Relaxed structures: TaRuNiAl

Films of TaRuNiAl with (110) faces were cut to different thicknesses. Each has the bulk's composition, and bare surfaces. The in-plane lattice was held at the bulk's, and all atoms relaxed.

TaRuNiAl (P4mm), relaxed in PBE (GPAW):
{"group": "P4mm", "cell": {"a": 3.043, "c": 6.152}, "sites": [["Al", "1a", 0, 0, 0.4903], ["Ni", "1b", 0.5, 0.5, 0.2674], ["Ru", "1b", 0.5, 0.5, 0.7421], ["Ta", "1a", 0, 0, 0.0001]]}

The (110) surface of TaRuNiAl (P4mm), 4.3 Å film, relaxed in PBE (GPAW):
8
Lattice="6.152 0 0 0 4.3033 0 0 0 15.1486" pbc="T T F"
Al 3.096 2.152 6.379
Ta 0.08 2.152 6.472
Ru 1.506 0 6.599
Ni 4.545 0 6.75
Ni 4.545 2.152 8.399
Ru 1.506 2.152 8.55
Ta 0.08 0 8.676
Al 3.096 0 8.77

The (110) surface of TaRuNiAl (P4mm), 6.4 Å film, relaxed in PBE (GPAW):
12
Lattice="6.152 0 0 0 4.3033 0 0 0 17.2972" pbc="T T F"
Ta 0.076 2.152 6.414
Al 3.138 2.152 6.43
Ru 1.536 0 6.598
Ni 4.548 0 6.665
Al 3.092 0 8.649
Ta 6.135 0 8.649
Ru 1.453 2.152 8.649
Ni 4.558 2.152 8.649
Ni 4.548 0 10.633
Ru 1.536 0 10.699
Ta 0.076 2.152 10.884
Al 3.138 2.152 10.868

The (110) surface of TaRuNiAl (P4mm), 8.6 Å film, relaxed in PBE (GPAW):
16
Lattice="6.152 0 0 0 4.3033 0 0 0 19.4458" pbc="T T F"
Al 3.104 2.152 6.328
Ta 0.103 2.152 6.373
Ru 1.556 0 6.618
Ni 4.486 0 6.664
Ni 4.576 2.152 8.386
Ta 6.132 0 8.592
Ru 1.5 2.152 8.649
Al 3.152 0 8.747
Al 3.152 2.152 10.699
Ru 1.5 0 10.797
Ta 6.132 2.152 10.854
Ni 4.576 0 11.06
Ru 1.556 2.152 12.828
Ni 4.486 2.152 12.781
Ta 0.103 0 13.073
Al 3.104 0 13.118

The (110) surface of TaRuNiAl (P4mm), 10.7 Å film, relaxed in PBE (GPAW):
20
Lattice="6.152 0 0 0 4.3033 0 0 0 21.5944" pbc="T T F"
Ta 0.11 2.152 6.413
Al 3.123 2.152 6.356
Ru 1.582 0 6.605
Ni 4.481 0 6.663
Ni 4.515 2.152 8.519
Ta 6.133 0 8.561
Al 3.119 0 8.709
Ru 1.516 2.152 8.654
Ru 1.544 0 10.797
Ni 4.59 0 10.797
Al 3.161 2.152 10.797
Ta 6.144 2.152 10.797
Al 3.119 0 12.886
Ru 1.516 2.152 12.94
Ta 6.133 0 13.033
Ni 4.515 2.152 13.075
Ni 4.481 0 14.932
Ru 1.582 0 14.99
Ta 0.11 2.152 15.181
Al 3.123 2.152 15.238
